Computed properties of MgPtAs (F-43m)

The starting structure is a calculated one from the Alexandria database (agm002160221).

Our DFT code relaxed the cell in r2SCAN, with our DFT code's soft PAW datasets, plane waves to 500 eV, Gaussian smearing of 0.1 eV. A copy was also relaxed with the hybrid HSE06 (our DFT code).

Computing times, on virtual CPUs of a shared AMD EPYC server
Method | k-points | One run
r2SCAN (our DFT code) | 10×10×10 | 19 s on 1 CPU
SCAN (VASP) | 10×10×10 | not given
HSE06 (our DFT code) | 8×8×8 | 37 s on 2 CPUs
HSE03+SOC (our DFT code) | 8×8×8 | 60 s on 8 CPUs
One run is the wall time to compute the 3-atom cell from scratch, at fixed geometry with those k-points, plus any analysis of its bands, orbitals and charges, which differs between methods.

The plasma energy is the unscreened one, from the bands' slopes on the Fermi surface, which was sampled on a fine grid of its own, and not on the k-mesh. It is not the plasmon's energy, which is shifted by transitions between bands. Among metals that have been measured, Drude fits to optical data mostly come within 10% of such values for simple and noble metals. They are up to about 40% lower for transition metals and their compounds, and lower still for strongly correlated ones. Spin-orbit coupling can matter with Pt: in tests on metals with 5d elements, it lowered the plasma energy by 5% typically and 17% at most. The resistivity is only the part that phonons cause in a perfect, ordered crystal, by the Boltzmann equation with harmonic phonons and no thermal expansion. In tests, half of 74 compounds measured 1.1 to 2 times r2SCAN's value, or 1.2 to 2.1 times PBEsol's, in part from their defects. A quarter measured more, carbides often several times as much, and a few about a third less than was computed. Spin-orbit coupling is left out, and can matter with Pt: in tests with Ta, W, Re, Ir and Pt, leaving it out put the resistivity 4 to 36% low. HSE06 tends to make a metal's bands too wide and its moments too large, so a GGA is often nearer to measurement.

The crystal is cubic (F-43m). Its primitive cell in extended XYZ format, in Å:
3
Lattice="0 3.0299 3.0299 3.0299 0 3.0299 3.0299 3.0299 0" pbc="T T T"
Mg 0 0 0
As 3.03 3.03 3.03
Pt 4.545 4.545 4.545

At 0 K, r2SCAN finds no imaginary vibration in a supercell of 192 atoms.

Method | Formation energy (eV/atom) | Volume per atom (Å³) | Resistivity from phonons at 300 K (mean over directions), in μΩ cm | Drude plasma energy (mean over directions), in eV
r2SCAN | −0.674 | 18.54 | 28.3 | 5.96
HSE06 | −0.715 | 18.47 | n/a | n/a

It has no band gap in r2SCAN, and the states at the Fermi level are mainly As p and Pt d. It has none in HSE06 or HSE03+SOC either. N12 in the program VASP disagrees on the formation energy, giving −0.475 eV/atom.